Relaxed structures: In5GaSb5As

Biaxial strain was applied to In5GaSb5As in the (0001) plane. Positive strain is tensile. Indices refer to the conventional cell of the ordered crystal (P3m1). The atoms and the rest of the lattice relaxed, so that the only stress is the imposed one.

In5GaSb5As (P3m1), relaxed in N12 (VASP):
{"group": "P3m1", "cell": {"a": 4.521, "c": 22.161}, "sites": [["As", "1a", 0, 0, 0.6241], ["Ga", "1b", "1/3", "2/3", 0.1679], ["In", "1a", 0, 0, 0.004], ["In", "1a", 0, 0, 0.5053], ["In", "1b", "1/3", "2/3", 0.6591], ["In", "1c", "2/3", "1/3", 0.3329], ["In", "1c", "2/3", "1/3", 0.8318], ["Sb", "1a", 0, 0, 0.1315], ["Sb", "1b", "1/3", "2/3", 0.2876], ["Sb", "1b", "1/3", "2/3", 0.7869], ["Sb", "1c", "2/3", "1/3", 0.4599], ["Sb", "1c", "2/3", "1/3", 0.959]]}

In5GaSb5As (P3m1), -0.75% biaxial strain in the (0001) plane, relaxed in r2SCAN (VASP):
{"group": "P3m1", "cell": {"a": 4.504, "c": 22.34}, "sites": [["As", "1a", 0, 0, 0.6238], ["Ga", "1b", "1/3", "2/3", 0.1684], ["In", "1a", 0, 0, 0.0046], ["In", "1a", 0, 0, 0.5054], ["In", "1b", "1/3", "2/3", 0.6592], ["In", "1c", "2/3", "1/3", 0.3332], ["In", "1c", "2/3", "1/3", 0.8321], ["Sb", "1a", 0, 0, 0.1315], ["Sb", "1b", "1/3", "2/3", 0.2874], ["Sb", "1b", "1/3", "2/3", 0.7863], ["Sb", "1c", "2/3", "1/3", 0.4595], ["Sb", "1c", "2/3", "1/3", 0.9586]]}

In5GaSb5As (P3m1), -0.75% biaxial strain in the (0001) plane, relaxed in PBEsol (VASP):
{"group": "P3m1", "cell": {"a": 4.483, "c": 22.224}, "sites": [["As", "1a", 0, 0, 0.6241], ["Ga", "1b", "1/3", "2/3", 0.1678], ["In", "1a", 0, 0, 0.0049], ["In", "1a", 0, 0, 0.5055], ["In", "1b", "1/3", "2/3", 0.6591], ["In", "1c", "2/3", "1/3", 0.3331], ["In", "1c", "2/3", "1/3", 0.8322], ["Sb", "1a", 0, 0, 0.1317], ["Sb", "1b", "1/3", "2/3", 0.2871], ["Sb", "1b", "1/3", "2/3", 0.7863], ["Sb", "1c", "2/3", "1/3", 0.4594], ["Sb", "1c", "2/3", "1/3", 0.9587]]}

In5GaSb5As (P3m1), -0.75% biaxial strain in the (0001) plane, relaxed in N12 (VASP):
{"group": "P3m1", "cell": {"a": 4.487, "c": 22.251}, "sites": [["As", "1a", 0, 0, 0.6239], ["Ga", "1b", "1/3", "2/3", 0.1681], ["In", "1a", 0, 0, 0.0044], ["In", "1a", 0, 0, 0.5055], ["In", "1b", "1/3", "2/3", 0.6593], ["In", "1c", "2/3", "1/3", 0.3332], ["In", "1c", "2/3", "1/3", 0.8322], ["Sb", "1a", 0, 0, 0.1313], ["Sb", "1b", "1/3", "2/3", 0.2873], ["Sb", "1b", "1/3", "2/3", 0.7865], ["Sb", "1c", "2/3", "1/3", 0.4596], ["Sb", "1c", "2/3", "1/3", 0.9587]]}

In5GaSb5As (P3m1), +0.75% biaxial strain in the (0001) plane, relaxed in r2SCAN (VASP):
{"group": "P3m1", "cell": {"a": 4.572, "c": 22.156}, "sites": [["As", "1a", 0, 0, 0.6243], ["Ga", "1b", "1/3", "2/3", 0.1679], ["In", "1a", 0, 0, 0.0038], ["In", "1a", 0, 0, 0.5048], ["In", "1b", "1/3", "2/3", 0.6587], ["In", "1c", "2/3", "1/3", 0.3326], ["In", "1c", "2/3", "1/3", 0.8314], ["Sb", "1a", 0, 0, 0.1319], ["Sb", "1b", "1/3", "2/3", 0.2881], ["Sb", "1b", "1/3", "2/3", 0.7871], ["Sb", "1c", "2/3", "1/3", 0.4602], ["Sb", "1c", "2/3", "1/3", 0.9592]]}

In5GaSb5As (P3m1), +0.75% biaxial strain in the (0001) plane, relaxed in PBEsol (VASP):
{"group": "P3m1", "cell": {"a": 4.551, "c": 22.021}, "sites": [["As", "1a", 0, 0, 0.6248], ["Ga", "1b", "1/3", "2/3", 0.1672], ["In", "1a", 0, 0, 0.0041], ["In", "1a", 0, 0, 0.5049], ["In", "1b", "1/3", "2/3", 0.6585], ["In", "1c", "2/3", "1/3", 0.3324], ["In", "1c", "2/3", "1/3", 0.8315], ["Sb", "1a", 0, 0, 0.1323], ["Sb", "1b", "1/3", "2/3", 0.2878], ["Sb", "1b", "1/3", "2/3", 0.7871], ["Sb", "1c", "2/3", "1/3", 0.4601], ["Sb", "1c", "2/3", "1/3", 0.9594]]}

In5GaSb5As (P3m1), +0.75% biaxial strain in the (0001) plane, relaxed in N12 (VASP):
{"group": "P3m1", "cell": {"a": 4.555, "c": 22.073}, "sites": [["As", "1a", 0, 0, 0.6244], ["Ga", "1b", "1/3", "2/3", 0.1676], ["In", "1a", 0, 0, 0.0037], ["In", "1a", 0, 0, 0.505], ["In", "1b", "1/3", "2/3", 0.6588], ["In", "1c", "2/3", "1/3", 0.3326], ["In", "1c", "2/3", "1/3", 0.8315], ["Sb", "1a", 0, 0, 0.1317], ["Sb", "1b", "1/3", "2/3", 0.2879], ["Sb", "1b", "1/3", "2/3", 0.7872], ["Sb", "1c", "2/3", "1/3", 0.4602], ["Sb", "1c", "2/3", "1/3", 0.9593]]}

In5GaSb5As (P3m1), +1.5% biaxial strain in the (0001) plane, relaxed in r2SCAN (VASP):
{"group": "P3m1", "cell": {"a": 4.606, "c": 22.036}, "sites": [["As", "1a", 0, 0, 0.6246], ["Ga", "1b", "1/3", "2/3", 0.1677], ["In", "1a", 0, 0, 0.0033], ["In", "1a", 0, 0, 0.5043], ["In", "1b", "1/3", "2/3", 0.6584], ["In", "1c", "2/3", "1/3", 0.3321], ["In", "1c", "2/3", "1/3", 0.831], ["Sb", "1a", 0, 0, 0.1322], ["Sb", "1b", "1/3", "2/3", 0.2886], ["Sb", "1b", "1/3", "2/3", 0.7875], ["Sb", "1c", "2/3", "1/3", 0.4606], ["Sb", "1c", "2/3", "1/3", 0.9596]]}

In5GaSb5As (P3m1), +1.5% biaxial strain in the (0001) plane, relaxed in PBEsol (VASP):
{"group": "P3m1", "cell": {"a": 4.585, "c": 21.895}, "sites": [["As", "1a", 0, 0, 0.625], ["Ga", "1b", "1/3", "2/3", 0.167], ["In", "1a", 0, 0, 0.0036], ["In", "1a", 0, 0, 0.5043], ["In", "1b", "1/3", "2/3", 0.6582], ["In", "1c", "2/3", "1/3", 0.3319], ["In", "1c", "2/3", "1/3", 0.8311], ["Sb", "1a", 0, 0, 0.1327], ["Sb", "1b", "1/3", "2/3", 0.2884], ["Sb", "1b", "1/3", "2/3", 0.7876], ["Sb", "1c", "2/3", "1/3", 0.4605], ["Sb", "1c", "2/3", "1/3", 0.9598]]}

In5GaSb5As (P3m1), +1.5% biaxial strain in the (0001) plane, relaxed in N12 (VASP):
{"group": "P3m1", "cell": {"a": 4.589, "c": 21.954}, "sites": [["As", "1a", 0, 0, 0.6247], ["Ga", "1b", "1/3", "2/3", 0.1671], ["In", "1a", 0, 0, 0.0035], ["In", "1a", 0, 0, 0.5046], ["In", "1b", "1/3", "2/3", 0.6583], ["In", "1c", "2/3", "1/3", 0.3321], ["In", "1c", "2/3", "1/3", 0.8312], ["Sb", "1a", 0, 0, 0.1324], ["Sb", "1b", "1/3", "2/3", 0.2883], ["Sb", "1b", "1/3", "2/3", 0.7876], ["Sb", "1c", "2/3", "1/3", 0.4606], ["Sb", "1c", "2/3", "1/3", 0.9597]]}

In5GaSb5As (P3m1), +1.5% biaxial strain in the (0001) plane, other dimensions held, relaxed in r2SCAN (VASP):
{"group": "P3m1", "cell": {"a": 4.606, "c": 22.248}, "sites": [["As", "1a", 0, 0, 0.6242], ["Ga", "1b", "1/3", "2/3", 0.168], ["In", "1a", 0, 0, 0.0036], ["In", "1a", 0, 0, 0.5046], ["In", "1b", "1/3", "2/3", 0.6587], ["In", "1c", "2/3", "1/3", 0.3325], ["In", "1c", "2/3", "1/3", 0.8313], ["Sb", "1a", 0, 0, 0.1319], ["Sb", "1b", "1/3", "2/3", 0.2883], ["Sb", "1b", "1/3", "2/3", 0.7873], ["Sb", "1c", "2/3", "1/3", 0.4603], ["Sb", "1c", "2/3", "1/3", 0.9593]]}

In5GaSb5As (P3m1), +1.5% biaxial strain in the (0001) plane, other dimensions held, relaxed in PBEsol (VASP):
{"group": "P3m1", "cell": {"a": 4.585, "c": 22.121}, "sites": [["As", "1a", 0, 0, 0.6246], ["Ga", "1b", "1/3", "2/3", 0.1673], ["In", "1a", 0, 0, 0.0039], ["In", "1a", 0, 0, 0.5047], ["In", "1b", "1/3", "2/3", 0.6585], ["In", "1c", "2/3", "1/3", 0.3323], ["In", "1c", "2/3", "1/3", 0.8314], ["Sb", "1a", 0, 0, 0.1323], ["Sb", "1b", "1/3", "2/3", 0.288], ["Sb", "1b", "1/3", "2/3", 0.7872], ["Sb", "1c", "2/3", "1/3", 0.4602], ["Sb", "1c", "2/3", "1/3", 0.9594]]}

In5GaSb5As (P3m1), +1.5% biaxial strain in the (0001) plane, other dimensions held, relaxed in N12 (VASP):
{"group": "P3m1", "cell": {"a": 4.589, "c": 22.161}, "sites": [["As", "1a", 0, 0, 0.6243], ["Ga", "1b", "1/3", "2/3", 0.1676], ["In", "1a", 0, 0, 0.0037], ["In", "1a", 0, 0, 0.5049], ["In", "1b", "1/3", "2/3", 0.6587], ["In", "1c", "2/3", "1/3", 0.3325], ["In", "1c", "2/3", "1/3", 0.8314], ["Sb", "1a", 0, 0, 0.1319], ["Sb", "1b", "1/3", "2/3", 0.2881], ["Sb", "1b", "1/3", "2/3", 0.7873], ["Sb", "1c", "2/3", "1/3", 0.4603], ["Sb", "1c", "2/3", "1/3", 0.9594]]}
